Relaxed structures: Ti3CoPd2Ge3

Films of Ti3CoPd2Ge3 with (010) faces were cut to different thicknesses. Each has the bulk's composition, and bare surfaces. Indices refer to the conventional cell of the ordered crystal (Amm2). On the hexagonal axes of the simpler crystal in which Co and Pd aren't told apart, (010) is of the type {10-10}. The in-plane lattice was held at the bulk's, and all atoms relaxed.

The (010) surface of Ti3CoPd2Ge3 (Amm2), 5.7 Å film, relaxed in PBE:
9
Lattice="3.7359 0 0 0 6.3811 0 0 0 17.7963" pbc="T T F"
Ti 0 1.757 6.924
Ge 1.868 0 6.963
Pd 1.868 3.874 7.309
Co 1.868 1.644 8.898
Ge 0 3.407 8.898
Ti 0 6.022 8.898
Pd 1.868 3.874 10.487
Ge 1.868 0 10.833
Ti 0 1.757 10.872

The (010) surface of Ti3CoPd2Ge3 (Amm2), 11.5 Å film, relaxed in PBE:
18
Lattice="3.7359 0 0 0 6.3811 0 0 0 23.5227" pbc="T T F"
Ti 0 1.745 6.845
Ge 1.868 6.344 6.806
Pd 1.868 3.953 7.513
Co 1.868 1.56 8.703
Ti 0 5.947 8.771
Ge 0 3.111 9.003
Pd 1.868 4.001 10.453
Ge 1.868 0.129 10.632
Ti 0 1.926 11.363
Ti 0 5.116 12.16
Ge 1.868 3.32 12.891
Pd 1.868 0.81 13.07
Ge 0 6.302 14.52
Ti 0 2.756 14.751
Co 1.868 4.75 14.82
Pd 1.868 0.763 16.01
Ge 1.868 3.153 16.717
Ti 0 4.936 16.678

The (010) surface of Ti3CoPd2Ge3 (Amm2), 17.2 Å film, relaxed in PBE:
27
Lattice="3.7359 0 0 0 6.3811 0 0 0 29.2492" pbc="T T F"
Ti 0 1.731 6.832
Ge 1.868 6.33 6.806
Pd 1.868 3.938 7.504
Co 1.868 1.541 8.703
Ti 0 5.943 8.781
Ge 0 3.088 8.995
Pd 1.868 4.008 10.414
Ge 1.868 0.117 10.658
Ti 0 1.9 11.341
Ti 0 5.12 12.214
Ge 1.868 3.272 12.795
Pd 1.868 0.784 13.132
Ti 0 2.795 14.625
Co 1.868 4.762 14.625
Ge 0 6.235 14.625
Pd 1.868 0.784 16.118
Ge 1.868 3.272 16.454
Ti 0 5.12 17.035
Ti 0 1.9 17.908
Ge 1.868 0.117 18.591
Pd 1.868 4.008 18.836
Ge 0 3.088 20.255
Co 1.868 1.541 20.546
Ti 0 5.943 20.468
Pd 1.868 3.938 21.745
Ti 0 1.731 22.417
Ge 1.868 6.33 22.443

The (010) surface of Ti3CoPd2Ge3 (Amm2), 22.9 Å film, relaxed in PBE:
36
Lattice="3.7359 0 0 0 6.3811 0 0 0 34.9757" pbc="T T F"
Ti 0 1.722 6.833
Ge 1.868 6.32 6.807
Pd 1.868 3.929 7.503
Co 1.868 1.533 8.702
Ti 0 5.934 8.782
Ge 0 3.081 8.995
Pd 1.868 4 10.414
Ge 1.868 0.109 10.658
Ti 0 1.893 11.342
Ti 0 5.108 12.211
Ge 1.868 3.264 12.798
Pd 1.868 0.779 13.13
Ti 0 2.796 14.636
Co 1.868 4.75 14.627
Ge 0 6.223 14.618
Pd 1.868 0.803 16.078
Ge 1.868 3.271 16.483
Ti 0 5.106 17.019
Ti 0 1.915 17.957
Ge 1.868 0.08 18.493
Pd 1.868 3.993 18.897
Co 1.868 1.56 20.349
Ti 0 5.986 20.34
Ge 0 3.033 20.357
Pd 1.868 3.969 21.846
Ge 1.868 0.074 22.178
Ti 0 1.918 22.764
Ti 0 5.084 23.634
Ge 1.868 3.299 24.318
Pd 1.868 0.809 24.562
Ge 0 6.271 25.981
Ti 0 2.744 26.193
Co 1.868 4.723 26.273
Pd 1.868 0.738 27.472
Ti 0 4.913 28.143
Ge 1.868 3.13 28.169
